Crystal record: Zn2SnS4 (I-4)

Zn2SnS4 was modelled from Zn2SnSe4 (I-4) by replacing Se by S.

Method
We optimised the atoms and lattice with plane-wave r2SCAN in our DFT code, keeping the symmetry. For comparison we relaxed it with the hybrid HSE06 (our DFT code), PBEsol (our DFT code) and the machine-learned potential SevenNet-l3i5+D3(BJ).

Computing times, on virtual CPUs of a shared AMD EPYC server
Method | k-points | One run
r2SCAN (our DFT code) | 6×6×6 | 73 s on 1 CPU
PBEsol (our DFT code) | 6×6×6 | 26 s on 1 CPU
RS-DDH (VASP) | 4×4×4 | not given
HSE06 (our DFT code) | 3×3×3 | 40 s on 1 CPU
SevenNet-l3i5+D3(BJ) | n/a | under 1 s on 1 CPU
One run is the wall time to compute the 7-atom cell from scratch, at fixed geometry with those k-points, plus any analysis of its bands, orbitals and charges, which differs between methods. One run of RS-DDH (VASP) leaves out the run for its permittivity. Semilocal runs correct the energies, forces and stresses of HSE06 (our DFT code) for a coarse k-mesh, and a single run's time leaves them out.

The formation energy's elemental references include the S8 molecule. The HSE06 k-mesh is coarse, which can put its gap about 0.05 eV off.

Structure
Tetragonal, I-4 (No. 82), with a = 5.374 Å, c = 10.854 Å
Zn 2a (0, 0, 0), 2d (1/2, 0, 1/4)
S 8g (0.237, 0.252, 0.1321)
Sn 2b (0, 0, 1/2)

Zn has 4 S at 2.34 to 2.35 Å; Sn has 4 S at 2.41 Å.

Stability
At 0 K, r2SCAN finds no imaginary vibration at the zone centre.

Properties
Property | r2SCAN | HSE06 | PBEsol | SevenNet-l3i5+D3(BJ)
Band gap (eV) | 1.94 | 2.63 | 1.40 | n/a
Formation energy (eV/atom) | −0.747 | −0.706 | −0.611 | −0.683
Volume per atom (Å³) | 22.39 | 22.78 | 21.69 | 21.84
Mean static permittivity | 9.0 | n/a | 10.0 | n/a
Bulk modulus (GPa) | n/a | 41 | 42 | 45
Harmonic-mean electron mass (m_e) | 0.237 | 0.239 | 0.192 | n/a
Harmonic-mean hole mass (m_e) | 0.48 | 0.51 | 0.39 | n/a
Mean electronic permittivity | 5.72 | n/a | 6.72 | n/a
Shear modulus (GPa) | n/a | 25 | 25 | 22
Debye temperature from elasticity (K) | n/a | 292 | 291 | 278

In r2SCAN the gap is direct; the valence edge is mainly S p; the conduction edge is mainly S p and Sn s.